Relaxed structures: TiN

In TiN, one N atom in 16 was replaced by B or P. All runs used one cell of 32 atoms, in which the atoms and the lattice relaxed.

B substituting for N in TiN (Fm-3m), 1 in 16, relaxed in r2SCAN (VASP):
{"group": "Im-3m", "cell": {"a": 8.508}, "sites": [["B", "2a", 0, 0, 0], ["N", "6b", 0, 0, 0.5], ["N", "24h", 0, 0.2512, 0.2512], ["Ti", "8c", 0.25, 0.25, 0.25], ["Ti", "12d", 0, 0.25, 0.5], ["Ti", "12e", 0, 0, 0.25]]}

P substituting for N in TiN (Fm-3m), 1 in 16, relaxed in r2SCAN (VASP):
{"group": "Im-3m", "cell": {"a": 8.588}, "sites": [["N", "6b", 0, 0, 0.5], ["N", "24h", 0, 0.252, 0.252], ["P", "2a", 0, 0, 0], ["Ti", "8c", 0.25, 0.25, 0.25], ["Ti", "12d", 0, 0.25, 0.5], ["Ti", "12e", 0, 0, 0.2672]]}
